Relaxed structures: BaCa2MgSi2O8

In BaCa2MgSi2O8, every Ca atom was replaced by Zn or Sr. Each began in the structure of BaCa2MgSi2O8, and the atoms and the lattice relaxed within its symmetry.

BaCa2MgSi2O8 (P-3), relaxed in BLYP (VASP):
{"group": "P-3", "cell": {"a": 5.533, "c": 6.941}, "sites": [["Ba", "1a", 0, 0, 0], ["Ca", "2d", "1/3", "2/3", 0.3324], ["Mg", "1b", 0, 0, 0.5], ["O", "2d", "1/3", "2/3", 0.0036], ["O", "6g", 0.1119, 0.3553, 0.6756], ["Si", "2d", "1/3", "2/3", 0.7696]]}

BaCa2MgSi2O8 (P-3), relaxed in CAM-B3LYP (our DFT code):
{"group": "P-3", "cell": {"a": 5.434, "c": 6.807}, "sites": [["Ba", "1a", 0, 0, 0], ["Ca", "2d", "1/3", "2/3", 0.3383], ["Mg", "1b", 0, 0, 0.5], ["O", "2d", "1/3", "2/3", 0.0058], ["O", "6g", 0.1154, 0.3556, 0.6752], ["Si", "2d", "1/3", "2/3", 0.7713]]}

BaCa2MgSi2O8 (P-3), relaxed in LDA (SIESTA):
{"group": "P-3", "cell": {"a": 5.349, "c": 6.715}, "sites": [["Ba", "1a", 0, 0, 0], ["Ca", "2d", "1/3", "2/3", 0.3448], ["Mg", "1b", 0, 0, 0.5], ["O", "2d", "1/3", "2/3", 0.0144], ["O", "6g", 0.1115, 0.3521, 0.6756], ["Si", "2d", "1/3", "2/3", 0.7759]]}

BaZn2MgSi2O8 (P-3), relaxed in PBEsol (our DFT code):
{"group": "P-3", "cell": {"a": 5.13, "c": 7.114}, "sites": [["Ba", "1a", 0, 0, 0], ["Mg", "1b", 0, 0, 0.5], ["O", "2d", "1/3", "2/3", 0.9815], ["O", "6g", 0.0453, 0.3481, 0.6787], ["Si", "2d", "1/3", "2/3", 0.7532], ["Zn", "2d", "1/3", "2/3", 0.2608]]}

BaZn2MgSi2O8 (P-3), relaxed in r2SCAN (our DFT code):
{"group": "P-3", "cell": {"a": 5.143, "c": 7.1}, "sites": [["Ba", "1a", 0, 0, 0], ["Mg", "1b", 0, 0, 0.5], ["O", "2d", "1/3", "2/3", 0.9805], ["O", "6g", 0.047, 0.3507, 0.6781], ["Si", "2d", "1/3", "2/3", 0.7525], ["Zn", "2d", "1/3", "2/3", 0.262]]}

BaZn2MgSi2O8 (P-3), relaxed in BLYP (VASP):
{"group": "P-3", "cell": {"a": 5.247, "c": 7.283}, "sites": [["Ba", "1a", 0, 0, 0], ["Mg", "1b", 0, 0, 0.5], ["O", "2d", "1/3", "2/3", 0.9777], ["O", "6g", 0.0483, 0.3516, 0.6796], ["Si", "2d", "1/3", "2/3", 0.7526], ["Zn", "2d", "1/3", "2/3", 0.2589]]}

BaZn2MgSi2O8 (P-3), relaxed in CAM-B3LYP (our DFT code):
{"group": "P-3", "cell": {"a": 5.151, "c": 7.117}, "sites": [["Ba", "1a", 0, 0, 0], ["Mg", "1b", 0, 0, 0.5], ["O", "2d", "1/3", "2/3", 0.979], ["O", "6g", 0.0472, 0.3521, 0.6792], ["Si", "2d", "1/3", "2/3", 0.7523], ["Zn", "2d", "1/3", "2/3", 0.2603]]}

BaZn2MgSi2O8 (P-3), relaxed in LDA (SIESTA):
{"group": "P-3", "cell": {"a": 5.087, "c": 6.99}, "sites": [["Ba", "1a", 0, 0, 0], ["Mg", "1b", 0, 0, 0.5], ["O", "2d", "1/3", "2/3", 0.9844], ["O", "6g", 0.046, 0.3471, 0.6769], ["Si", "2d", "1/3", "2/3", 0.7532], ["Zn", "2d", "1/3", "2/3", 0.2681]]}

BaSr2MgSi2O8 (P-3m1), relaxed in CAM-B3LYP (our DFT code):
{"group": "P-3m1", "cell": {"a": 5.505, "c": 7.021}, "sites": [["Ba", "1a", 0, 0, 0], ["Mg", "1b", 0, 0, 0.5], ["O", "2d", "1/3", "2/3", 0.9967], ["O", "6i", 0.1756, 0.3513, 0.6772], ["Si", "2d", "1/3", "2/3", 0.7696], ["Sr", "2d", "1/3", "2/3", 0.3362]]}

BaSr2MgSi2O8 (P-3m1), relaxed in LDA (SIESTA):
{"group": "P-3m1", "cell": {"a": 5.413, "c": 6.938}, "sites": [["Ba", "1a", 0, 0, 0], ["Mg", "1b", 0, 0, 0.5], ["O", "2d", "1/3", "2/3", 0.0053], ["O", "6i", 0.1735, 0.3469, 0.6785], ["Si", "2d", "1/3", "2/3", 0.7747], ["Sr", "2d", "1/3", "2/3", 0.3422]]}

BaSr2MgSi2O8 (P-3m1), held on the lattice of BaCa2MgSi2O8, relaxed in HSE06 (our DFT code):
{"group": "P-3m1", "cell": {"a": 5.432, "c": 6.804}, "sites": [["Ba", "1a", 0, 0, 0], ["Mg", "1b", 0, 0, 0.5], ["O", "2d", "1/3", "2/3", 0.0073], ["O", "6i", 0.1746, 0.3492, 0.6781], ["Si", "2d", "1/3", "2/3", 0.7745], ["Sr", "2d", "1/3", "2/3", 0.3445]]}

BaSr2MgSi2O8 (P-3m1), held on the lattice of BaCa2MgSi2O8, relaxed in PBEsol (our DFT code):
{"group": "P-3m1", "cell": {"a": 5.412, "c": 6.777}, "sites": [["Ba", "1a", 0, 0, 0], ["Mg", "1b", 0, 0, 0.5], ["O", "2d", "1/3", "2/3", 0.0119], ["O", "6i", 0.1736, 0.3471, 0.6787], ["Si", "2d", "1/3", "2/3", 0.7769], ["Sr", "2d", "1/3", "2/3", 0.3475]]}

BaSr2MgSi2O8 (P-3m1), held on the lattice of BaCa2MgSi2O8, relaxed in r2SCAN (our DFT code):
{"group": "P-3m1", "cell": {"a": 5.425, "c": 6.8}, "sites": [["Ba", "1a", 0, 0, 0], ["Mg", "1b", 0, 0, 0.5], ["O", "2d", "1/3", "2/3", 0.0076], ["O", "6i", 0.1744, 0.3488, 0.6777], ["Si", "2d", "1/3", "2/3", 0.7745], ["Sr", "2d", "1/3", "2/3", 0.3452]]}

BaSr2MgSi2O8 (P-3m1), held on the lattice of BaCa2MgSi2O8, relaxed in CAM-B3LYP (our DFT code):
{"group": "P-3m1", "cell": {"a": 5.434, "c": 6.807}, "sites": [["Ba", "1a", 0, 0, 0], ["Mg", "1b", 0, 0, 0.5], ["O", "2d", "1/3", "2/3", 0.0054], ["O", "6i", 0.1749, 0.3498, 0.6776], ["Si", "2d", "1/3", "2/3", 0.7734], ["Sr", "2d", "1/3", "2/3", 0.3434]]}

BaSr2MgSi2O8 (P-3m1), held on the lattice of BaCa2MgSi2O8, relaxed in LDA (SIESTA):
{"group": "P-3m1", "cell": {"a": 5.349, "c": 6.714}, "sites": [["Ba", "1a", 0, 0, 0], ["Mg", "1b", 0, 0, 0.5], ["O", "2d", "1/3", "2/3", 0.0137], ["O", "6i", 0.173, 0.3459, 0.6788], ["Si", "2d", "1/3", "2/3", 0.7781], ["Sr", "2d", "1/3", "2/3", 0.3493]]}
